Computed properties of SnPbGe3Si (Cm)

This crystal was modelled from SnGe4Si (Cm; itself made from Ge by substitution) by replacing 25% of the Ge by Pb in an ordered pattern.

We optimised the atoms and lattice with plane-wave r2SCAN in VASP, keeping the symmetry. For comparison we relaxed it with the machine-learned potential SevenNet-l3i5.

Computing times, on virtual CPUs of a shared Intel Xeon server
Method | k-points | One run
r2SCAN (VASP) | 9×7×9 | 2.8 min on 8 CPUs
SevenNet-l3i5 | n/a | under 1 s on 1 CPU
One run is the wall time to compute the 6-atom cell from scratch, at fixed geometry with those k-points, plus any analysis of its bands, orbitals and charges, which differs between methods.

The density of states is a broadened average over interpolated bands, and can be 20% or more from the value at the Fermi level itself.

The crystal is monoclinic (Cm). Its primitive cell in extended XYZ format, in Å:
6
Lattice="0 4.219 0 -2.5698 0 5.4508 4.4701 -2.1095 5.4381" pbc="T T T"
Si -2.457 0 5.319
Pb 1.967 2.109 5.893
Ge 1.3 0 7.427
Ge 0.48 2.109 3.608
Ge -1.934 2.109 4.121
Sn 1.232 0 2.224

At 0 K, SevenNet-l3i5 finds no imaginary vibration in a supercell of 24 atoms. In r2SCAN it is unstable against its elements.

Method | Formation energy (eV/atom) | Volume per atom (Å³) | Bulk modulus (GPa) | Density of states within 0.4 eV of E_F (states/eV per atom)
r2SCAN | 0.152 | 26.96 | n/a | 0.07
SevenNet-l3i5 | 0.138 | 27.90 | 57 | n/a

It has no band gap in r2SCAN.